Relaxed structures: Cr2Al

A uniaxial stress strained Cr2Al along [110]. Positive strain is tensile. The atoms and the rest of the lattice relaxed, so that the only stress is the imposed one.

Cr2Al (I4/mmm), relaxed in PBE (VASP):
{"group": "I4/mmm", "cell": {"a": 2.954, "c": 8.646}, "sites": [["Al", "2a", 0, 0, 0], ["Cr", "4e", 0, 0, 0.3155]]}

Cr2Al (I4/mmm), -1% uniaxial strain along [110], relaxed in PBE (VASP):
{"group": "Fmmm", "cell": {"a": 4.136, "b": 4.185, "c": 8.678}, "sites": [["Al", "4a", 0, 0, 0], ["Cr", "8i", 0, 0, 0.3154]]}

Cr2Al (I4/mmm), +1% uniaxial strain along [110], relaxed in PBE (VASP):
{"group": "Fmmm", "cell": {"a": 4.171, "b": 4.219, "c": 8.619}, "sites": [["Al", "4a", 0, 0, 0], ["Cr", "8i", 0, 0, 0.3156]]}

Cr2Al (I4/mmm), +2% uniaxial strain along [110], relaxed in PBE (VASP):
{"group": "Fmmm", "cell": {"a": 4.163, "b": 4.261, "c": 8.588}, "sites": [["Al", "4a", 0, 0, 0], ["Cr", "8i", 0, 0, 0.3158]]}

Cr2Al (I4/mmm), +2% uniaxial strain along [110], other dimensions held, relaxed in PBE (VASP):
{"group": "Fmmm", "cell": {"a": 4.178, "b": 4.261, "c": 8.646}, "sites": [["Al", "4a", 0, 0, 0], ["Cr", "8i", 0, 0, 0.3154]]}
